Tetragonal Zr10MnSnAs4 from first principles

The starting structure is that of Zr10NiSnSb4 (I422), with Ni replaced by Mn, and Sb replaced by As.

VASP relaxed the atoms and the lattice in PBE, with PBE PAW potentials (Mn_pv, As, Zr_sv, Sn_d), a 520 eV cutoff, Gaussian smearing of 0.1 eV and 5×5×5 k-points along the computed cell's own vectors. The spins are collinear and spin–orbit coupling is left out, so no moment has an orbital part. An atom's moment is the part within a sphere round it, so the atoms' moments needn't add up to the cell's. In a test, such moments on V to Ni lay typically 0.2 to 0.4 μB from measured ordered moments.

Computing times, on virtual CPUs of a shared server
Method | k-points | Work | Runs | Total CPU time
PBE (VASP) | 5×5×5 | 1 cell of 16 atoms, relaxed | 3 | 1.8 h
A total includes any relaxation, mostly from another method's geometry, and further runs for band edges, spin states, other properties or references, whose cells and meshes can differ.

The PBE formation energy is against the pure elements, each relaxed by the same method, and has no fitted corrections. In a test on known compounds, such values lay typically 0.05 eV per atom from measured enthalpies, and over 0.18 in one case of ten. It doesn't show whether the crystal is stable against other compounds.

The crystal is tetragonal (I422). Its 16-atom cell in JSON:
{"lattice_angstrom": [[-5.3823, 5.3823, 2.7471], [5.3823, -5.3823, 2.7471], [5.3823, 5.3823, -2.7471]], "species": ["Mn", "As", "As", "As", "As", "Zr", "Zr", "Zr", "Zr", "Zr", "Zr", "Zr", "Zr", "Zr", "Zr", "Sn"], "fractional": [[0.5, 0.5, 0.0], [0.4108, 0.9108, 0.8215], [0.0892, 0.5892, 0.1785], [0.9108, 0.0892, 0.5], [0.5892, 0.4108, 0.5], [0.3421, 0.4806, 0.2987], [0.1819, 0.0434, 0.7013], [0.8181, 0.5194, 0.8615], [0.6579, 0.9566, 0.1385], [0.0434, 0.3421, 0.8615], [0.4806, 0.1819, 0.1385], [0.9566, 0.8181, 0.2987], [0.5194, 0.6579, 0.7013], [0.0, 0.5, 0.5], [0.5, 0.0, 0.5], [0.0, 0.0, 0.0]]}

Spin moments in μB, in the same order of atoms:
PBE: 2.09 0.00 0.00 0.00 0.00 −0.04 −0.04 −0.04 −0.04 −0.04 −0.04 −0.04 −0.04 0.07 0.07 −0.01

Property | Method and value
Net spin moment of the 16-atom cell | PBE gives 1.99 μB
Formation energy | PBE gives −0.710 eV/atom
Volume | PBE gives 19.90 Å³ per atom

In PBE the state given has parallel spins, and no gap or one of under 0.1 eV. Its spins started with sizes of 4 μB on Mn. The crystal was relaxed from a start with parallel spins. No other order was tried, so the true one is left open. The relaxation kept the symmetry of the atoms and their starting spins. Any distortions of under 0.02 Å were then averaged out.